Relaxed structures: Ge5Si3

One point defect at a time was put into Ge5Si3: Si vacancy (site 2 of 3); Si-on-Ge antisite (site 5 of 5). The perfect cell has 32 atoms. Its lattice was held, and the atoms relaxed.

Ge5Si3 (Pm), relaxed in r2SCAN (our DFT code):
{"group": "Pm", "cell": {"a": 6.487, "b": 3.93, "c": 6.795, "beta": 90.01}, "sites": [["Ge", "1a", 0.0637, 0, 0.3335], ["Ge", "1a", 0.4431, 0, 0.3335], ["Ge", "1a", 0.935, 0, 0.6714], ["Ge", "1b", 0.4355, 0.5, 0.8329], ["Ge", "1b", 0.9345, 0.5, 0.1622], ["Si", "1a", 0.5626, 0, 0.668], ["Si", "1b", 0.0627, 0.5, 0.833], ["Si", "1b", 0.563, 0.5, 0.1654]]}

Ge5Si3 (Pm), relaxed in LDA (CP2K):
{"group": "Pm", "cell": {"a": 6.407, "b": 3.882, "c": 6.709, "beta": 90.01}, "sites": [["Ge", "1a", 0.0635, 0, 0.3334], ["Ge", "1a", 0.4423, 0, 0.3334], ["Ge", "1a", 0.9353, 0, 0.6709], ["Ge", "1b", 0.4357, 0.5, 0.8329], ["Ge", "1b", 0.9349, 0.5, 0.1628], ["Si", "1a", 0.5626, 0, 0.6679], ["Si", "1b", 0.0628, 0.5, 0.833], ["Si", "1b", 0.563, 0.5, 0.1656]]}

A neutral Si vacancy (site 2 of 3) in Ge5Si3 (Pm), 32-atom cell, relaxed in r2SCAN (our DFT code):
31
Lattice="-6.4866 0 6.7948 6.4873 0 6.7954 -6.487 7.86 -0.0003" pbc="T T T"
Ge -0.432 0 2.24
Si -2.821 3.939 2.261
Ge 2.927 0 4.335
Ge -3.632 0 4.536
Ge 0.463 0 4.521
Ge -6.063 3.919 4.534
Ge 0.424 3.941 4.534
Ge -3.599 3.916 4.561
Si 3.657 1.926 5.63
Si -2.83 5.934 5.629
Ge -6.899 1.946 5.697
Si -2.824 1.934 5.726
Ge -0.41 1.96 5.686
Si -9.311 5.926 5.726
Ge -6.897 5.9 5.685
Ge -0.412 5.914 5.697
Si 0.368 1.91 7.948
Ge 2.788 1.95 7.908
Si -6.032 1.953 7.936
Si -6.119 5.95 7.948
Ge -3.699 5.91 7.908
Si 0.454 5.907 7.936
Ge -3.606 1.884 8.025
Ge -10.093 5.976 8.024
Ge -0.713 0 9.007
Ge -6.885 3.931 9.019
Ge -0.398 3.929 9.019
Si 3.644 0 9.056
Si -2.821 3.921 9.056
Ge 0.374 0 11.244
Ge -3.599 3.944 11.356

A neutral Si vacancy (site 2 of 3) in Ge5Si3 (Pm), 32-atom cell, relaxed in PBEsol (our DFT code):
31
Lattice="-6.4752 0 6.7876 6.4763 0 6.7886 -6.4757 7.8575 -0.0005" pbc="T T T"
Ge -0.434 0 2.238
Si -2.826 3.938 2.248
Ge 2.981 0 4.208
Ge -3.634 0 4.532
Ge 0.502 0 4.507
Ge -6.05 3.915 4.531
Ge 0.425 3.942 4.531
Ge -3.582 3.911 4.561
Si 3.643 1.907 5.612
Si -2.833 5.95 5.612
Ge -6.888 1.941 5.699
Si -2.823 1.925 5.74
Ge -0.406 1.95 5.677
Si -9.298 5.933 5.739
Ge -6.881 5.908 5.677
Ge -0.412 5.917 5.7
Si -5.993 1.942 7.932
Ge 2.769 1.942 7.895
Ge -3.707 5.915 7.895
Si 0.482 5.915 7.933
Si 0.343 1.893 7.954
Si -6.133 5.965 7.953
Ge -3.551 1.8 8.076
Ge -10.027 6.057 8.075
Ge -0.843 0 9
Si 3.635 0 9.047
Ge -6.874 3.921 9.003
Si -2.825 3.92 9.036
Ge -0.398 3.937 9.004
Ge 0.359 0 11.209
Ge -3.581 3.947 11.349

A neutral Si vacancy (site 2 of 3) in Ge5Si3 (Pm), 32-atom cell, relaxed in LDA (CP2K):
31
Lattice="-6.4068 0 6.7085 6.4076 0 6.7094 -6.4072 7.7645 -0.0004" pbc="T T T"
Ge -0.432 0 2.215
Si -2.792 3.892 2.227
Ge 2.92 0 4.172
Ge -3.598 0 4.48
Ge 0.478 0 4.456
Ge -5.988 3.87 4.478
Ge -3.553 3.862 4.509
Ge 0.419 3.895 4.478
Si 3.606 1.886 5.54
Si -2.801 5.878 5.539
Ge -6.813 1.92 5.626
Ge -0.402 1.931 5.607
Ge -6.809 5.834 5.607
Ge -0.406 5.844 5.626
Si -2.793 1.902 5.674
Si -9.2 5.863 5.674
Si -5.937 1.921 7.84
Ge 2.747 1.922 7.799
Ge -3.66 5.842 7.799
Si 0.47 5.844 7.84
Si 0.35 1.876 7.854
Si -6.057 5.888 7.853
Ge -3.524 1.786 7.98
Ge -9.931 5.979 7.98
Ge -0.785 0 8.896
Si 3.596 0 8.942
Ge -6.799 3.878 8.905
Si -2.792 3.872 8.936
Ge -0.392 3.887 8.905
Ge 0.358 0 11.09
Ge -3.553 3.902 11.218

A neutral Si-on-Ge antisite (site 5 of 5) in Ge5Si3 (Pm), 32-atom cell, relaxed in r2SCAN (our DFT code):
32
Lattice="-6.4866 0 6.7948 6.4873 0 6.7954 -6.487 7.86 -0.0003" pbc="T T T"
Ge -0.413 0.003 2.232
Si -2.831 3.929 2.26
Ge -3.613 0.003 4.535
Ge 0.411 0.002 4.532
Ge 2.874 0.007 4.523
Ge -6.076 3.93 4.525
Ge -3.613 3.927 4.535
Ge 0.411 3.928 4.532
Ge -6.903 1.965 5.697
Si -2.847 1.965 5.703
Ge -0.432 1.965 5.698
Si 3.659 1.965 5.675
Si -9.324 5.89 5.667
Ge -6.913 5.894 5.692
Si -2.837 5.9 5.667
Ge -0.426 5.896 5.692
Si -6.045 1.965 7.93
Si -3.659 1.965 7.929
Si 0.411 1.965 7.93
Ge 2.828 1.965 7.932
Ge -10.149 5.896 7.93
Si -6.083 5.898 7.93
Ge -3.662 5.894 7.93
Si 0.404 5.892 7.93
Si -2.85 0.026 9.033
Ge -0.429 0.005 9.025
Ge -6.9 3.927 9.027
Si -2.85 3.904 9.033
Ge -0.429 3.925 9.025
Si 3.656 0.001 9.056
Ge 0.412 0 11.32
Ge -3.613 3.923 11.318

A neutral Si-on-Ge antisite (site 5 of 5) in Ge5Si3 (Pm), 32-atom cell, relaxed in PBEsol (our DFT code):
32
Lattice="-6.4752 0 6.7876 6.4763 0 6.7886 -6.4757 7.8575 -0.0005" pbc="T T T"
Ge -0.411 0.004 2.227
Si -2.826 3.927 2.257
Ge -3.605 0.003 4.531
Ge 0.41 0.002 4.527
Ge 2.871 0.008 4.517
Ge -6.066 3.928 4.519
Ge -3.605 3.926 4.531
Ge 0.41 3.927 4.527
Ge -6.89 1.964 5.693
Si -2.845 1.964 5.699
Ge -0.433 1.964 5.694
Si 3.652 1.964 5.67
Si -9.309 5.888 5.661
Ge -6.901 5.892 5.687
Si -2.833 5.899 5.661
Ge -0.425 5.895 5.687
Si -6.031 1.964 7.922
Si -3.652 1.964 7.922
Si 0.41 1.964 7.922
Ge 2.824 1.964 7.925
Ge -10.131 5.894 7.922
Si -6.072 5.896 7.922
Ge -3.655 5.893 7.923
Si 0.403 5.89 7.923
Si -2.847 0.028 9.021
Ge -0.429 0.005 9.013
Si 3.65 0.002 9.046
Ge -6.886 3.925 9.015
Si -2.847 3.901 9.021
Ge -0.429 3.924 9.013
Ge 0.411 0 11.308
Ge -3.604 3.921 11.305

A neutral Si-on-Ge antisite (site 5 of 5) in Ge5Si3 (Pm), 32-atom cell, relaxed in LDA (CP2K):
32
Lattice="-6.4068 0 6.7085 6.4076 0 6.7094 -6.4072 7.7645 -0.0004" pbc="T T T"
Ge -0.406 0.003 2.207
Si -2.796 3.881 2.232
Ge -3.574 0.002 4.478
Ge 0.405 0.002 4.475
Ge 2.833 0.007 4.466
Ge -6.002 3.882 4.469
Ge -3.574 3.88 4.478
Ge 0.405 3.881 4.475
Ge -6.816 1.941 5.621
Si -2.811 1.941 5.627
Ge -0.424 1.941 5.622
Si 3.613 1.941 5.601
Si -9.209 5.819 5.593
Ge -6.825 5.822 5.616
Si -2.802 5.828 5.594
Ge -0.418 5.825 5.616
Si -5.972 1.941 7.829
Si -3.613 1.941 7.829
Si 0.405 1.941 7.829
Ge 2.794 1.941 7.832
Ge -10.023 5.824 7.829
Si -6.007 5.826 7.829
Ge -3.616 5.823 7.829
Si 0.4 5.821 7.83
Si -2.814 0.024 8.92
Ge -0.421 0.004 8.914
Si 3.611 0.001 8.942
Ge -6.813 3.879 8.916
Si -2.814 3.858 8.92
Ge -0.421 3.878 8.914
Ge 0.406 0 11.178
Ge -3.573 3.875 11.174
